Relaxed structures: IrRh2Ni5

One point defect at a time was put into IrRh2Ni5: Ir-on-Ni antisite (next to 2 Ir, 6 Ni and 4 Rh); Ir vacancy; Rh-on-Ir antisite. The perfect cell has 32 atoms. Its lattice was held, and the atoms relaxed.

IrRh2Ni5 (I4/mmm), spin-polarized, relaxed in r2SCAN+rVV10:
{"group": "I4/mmm", "cell": {"a": 5.156, "c": 7.187}, "sites": [["Ir", "2b", 0, 0, 0.5], ["Ni", "2a", 0, 0, 0], ["Ni", "8f", 0.25, 0.25, 0.25], ["Rh", "4c", 0, 0.5, 0]]}

A neutral Ir-on-Ni antisite (next to 2 Ir, 6 Ni and 4 Rh) in IrRh2Ni5 (I4/mmm), 32-atom cell, spin-polarized, relaxed in r2SCAN:
{"group": "C2/m", "cell": {"a": 16.193, "b": 7.313, "c": 7.313, "beta": 116.85}, "sites": [["Ir", "2a", 0, 0, 0], ["Ir", "4i", 0.1246, 0.5, 0.3758], ["Ir", "4i", 0.1267, 0, 0.8744], ["Ni", "2b", 0, 0.5, 0], ["Ni", "2c", 0, 0, 0.5], ["Ni", "2d", 0, 0.5, 0.5], ["Ni", "4e", 0.25, 0.25, 0], ["Ni", "4f", 0.25, 0.25, 0.5], ["Ni", "4i", 0.125, 0.5, 0.8743], ["Ni", "4i", 0.1263, 0, 0.3771], ["Ni", "4i", 0.2491, 0, 0.7452], ["Ni", "4i", 0.2492, 0.5, 0.7503], ["Ni", "8j", 0, 0.2507, 0.7495], ["Rh", "8j", 0.1248, 0.25, 0.6247], ["Rh", "8j", 0.127, 0.2536, 0.1268]]}

A neutral Ir-on-Ni antisite (next to 2 Ir, 6 Ni and 4 Rh) in IrRh2Ni5 (I4/mmm), 32-atom cell, spin-polarized, relaxed in PBEsol:
{"group": "C2/m", "cell": {"a": 15.936, "b": 7.291, "c": 7.291, "beta": 117.23}, "sites": [["Ir", "2a", 0, 0, 0], ["Ir", "4i", 0.1247, 0.5, 0.3754], ["Ir", "4i", 0.1275, 0, 0.8741], ["Ni", "2b", 0, 0.5, 0], ["Ni", "2c", 0, 0, 0.5], ["Ni", "2d", 0, 0.5, 0.5], ["Ni", "4e", 0.25, 0.25, 0], ["Ni", "4f", 0.25, 0.25, 0.5], ["Ni", "4i", 0.1256, 0.5, 0.8756], ["Ni", "4i", 0.126, 0, 0.3767], ["Ni", "4i", 0.2487, 0, 0.7438], ["Ni", "4i", 0.2495, 0.5, 0.7496], ["Ni", "8j", 0.0001, 0.2497, 0.2493], ["Rh", "8j", 0.1247, 0.251, 0.6248], ["Rh", "8j", 0.1272, 0.2537, 0.1267]]}

A neutral Ir vacancy in IrRh2Ni5 (I4/mmm), 32-atom cell, spin-polarized, relaxed in r2SCAN:
{"group": "I4/mmm", "cell": {"a": 7.313, "c": 14.448}, "sites": [["Ir", "2a", 0, 0, 0], ["Ir", "4d", 0, 0.5, 0.25], ["Ni", "4c", 0, 0.5, 0], ["Ni", "4e", 0, 0, 0.2506], ["Ni", "16n", 0, 0.2476, 0.3762], ["Ni", "16n", 0, 0.2507, 0.1249], ["Rh", "8f", 0.25, 0.25, 0.25], ["Rh", "8h", 0.2426, 0.2426, 0.5]]}

A neutral Ir vacancy in IrRh2Ni5 (I4/mmm), 32-atom cell, spin-polarized, relaxed in PBEsol:
{"group": "I4/mmm", "cell": {"a": 7.291, "c": 14.17}, "sites": [["Ir", "2a", 0, 0, 0], ["Ir", "4d", 0, 0.5, 0.25], ["Ni", "4c", 0, 0.5, 0], ["Ni", "4e", 0, 0, 0.2504], ["Ni", "16n", 0, 0.2466, 0.3763], ["Ni", "16n", 0, 0.2524, 0.125], ["Rh", "8f", 0.25, 0.25, 0.25], ["Rh", "8h", 0.2452, 0.2452, 0.5]]}

A neutral Rh-on-Ir antisite in IrRh2Ni5 (I4/mmm), 32-atom cell, spin-polarized, relaxed in r2SCAN:
{"group": "I4/mmm", "cell": {"a": 7.313, "c": 14.448}, "sites": [["Ir", "2a", 0, 0, 0], ["Ir", "4d", 0, 0.5, 0.25], ["Ni", "4c", 0, 0.5, 0], ["Ni", "4e", 0, 0, 0.2509], ["Ni", "16n", 0, 0.25, 0.1251], ["Ni", "16n", 0, 0.2505, 0.3751], ["Rh", "2b", 0, 0, 0.5], ["Rh", "8f", 0.25, 0.25, 0.25], ["Rh", "8h", 0.25, 0.25, 0.5]]}

A neutral Rh-on-Ir antisite in IrRh2Ni5 (I4/mmm), 32-atom cell, spin-polarized, relaxed in PBEsol:
{"group": "I4/mmm", "cell": {"a": 7.291, "c": 14.17}, "sites": [["Ir", "2a", 0, 0, 0], ["Ir", "4d", 0, 0.5, 0.25], ["Ni", "4c", 0, 0.5, 0], ["Ni", "4e", 0, 0, 0.2508], ["Ni", "16n", 0, 0.2499, 0.1251], ["Ni", "16n", 0, 0.2509, 0.3751], ["Rh", "2b", 0, 0, 0.5], ["Rh", "8f", 0.25, 0.25, 0.25], ["Rh", "8h", 0.2499, 0.2499, 0]]}

A neutral Rh-on-Ir antisite in IrRh2Ni5 (I4/mmm), 32-atom cell, spin-polarized, relaxed in r2SCAN+rVV10:
{"group": "I4/mmm", "cell": {"a": 7.291, "c": 14.374}, "sites": [["Ir", "2a", 0, 0, 0], ["Ir", "4d", 0, 0.5, 0.25], ["Ni", "4c", 0, 0.5, 0], ["Ni", "4e", 0, 0, 0.2508], ["Ni", "16n", 0, 0.25, 0.1251], ["Ni", "16n", 0, 0.2504, 0.3751], ["Rh", "2b", 0, 0, 0.5], ["Rh", "8f", 0.25, 0.25, 0.25], ["Rh", "8h", 0.25, 0.25, 0.5]]}
